Relaxed structures: ZrO2

The crystal structure of ZrO2 was changed from fluorite to Pca21, P21/c or P42/nmc. The composition was held, and the atoms and the lattice relaxed within each structure's symmetry.

ZrO2 (Fm-3m), unstable to distortion according to a learned potential, relaxed in LDA (SIESTA):
{"group": "Fm-3m", "cell": {"a": 5.044}, "sites": [["O", "8c", 0.25, 0.25, 0.25], ["Zr", "4a", 0, 0, 0]]}

ZrO2 (P42/nmc), relaxed in LDA (SIESTA):
{"group": "P4_2/nmc", "origin": 2, "cell": {"a": 3.569, "c": 5.123}, "sites": [["O", "4d", 0.25, 0.25, 0.4583], ["Zr", "2b", 0.25, 0.75, 0.75]]}
